Crystal record: Sc3Ga (I4/mmm)

The starting structure is a calculated one from the Alexandria database (agm002184129).

We optimised the atoms and lattice with plane-wave PBEsol in our DFT code, keeping the symmetry. For comparison we relaxed it with the hybrid HSE06 (our DFT code).

Computing times, on virtual CPUs of a shared Intel Xeon server
Method | k-points | One run
PBEsol (our DFT code) | 9×9×9 | 42 s on 1 CPU
r2SCAN (our DFT code) | 9×9×9 | 48 s on 1 CPU
OFR2 (VASP) | 9×9×9 | not given
HSE06 (our DFT code) | 7×7×7 | 98 s on 2 CPUs
One run is the wall time to compute the 4-atom cell from scratch, at fixed geometry with those k-points, plus any analysis of its bands, orbitals and charges, which differs between methods.

The plasma energy is the unscreened one, from the bands' slopes on the Fermi surface, which was sampled on a fine grid of its own, and not on the k-mesh. It is not the plasmon's energy, which is shifted by transitions between bands. Among metals that have been measured, Drude fits to optical data mostly come within 10% of such values for simple and noble metals. They are up to about 40% lower for transition metals and their compounds, and lower still for strongly correlated ones. The mean over directions is a root mean square. The product ρλ of resistivity and mean free path follows from the Fermi surface alone, which was sampled on a fine grid of its own, and not on the k-mesh. It assumes one mean free path λ for all electrons, and gives neither ρ nor λ by itself. The smaller it is, the less resistivity a thin film's or wire's surfaces add. As a guide to real films it is rough: among metals that have been measured, fits to resistivity against thickness match it for some, and are larger for most, at times tenfold. The mean over directions is a harmonic one, and can be far from the value in any one direction: here the values in the basal plane and along c differ by a factor of up to 1.7. HSE06 tends to make a metal's bands too wide and its moments too large, so a GGA is often nearer to measurement.

data_Sc3Ga
_symmetry_space_group_name_H-M 'I4/mmm'
_symmetry_Int_Tables_number 139
_cell_length_a 4.211
_cell_length_b 4.211
_cell_length_c 9.162
_cell_angle_alpha 90
_cell_angle_beta 90
_cell_angle_gamma 90
loop_
_atom_site_label
_atom_site_fract_x
_atom_site_fract_y
_atom_site_fract_z
Sc1 0 0 0
Sc2 0 0.5 0.25
Ga1 0 0 0.5

At 0 K, PBEsol finds it unstable against strain.

Property | PBEsol | HSE06
Formation energy (eV/atom) | −0.303 | −0.334
Volume per atom (Å³) | 20.31 | 21.49
Drude plasma energy (mean over directions), in eV | 2.73 | n/a
Resistivity times mean free path, ρλ (mean over directions), in 10⁻¹⁶ Ω m² | 17.0 | n/a

It has no band gap in PBEsol, and the states at the Fermi level are mainly Sc d. It has none in HSE06 either. r2SCAN in our DFT code disagrees on the resistivity times mean free path, ρλ (mean over directions), giving 33.2 × 10⁻¹⁶ Ω m².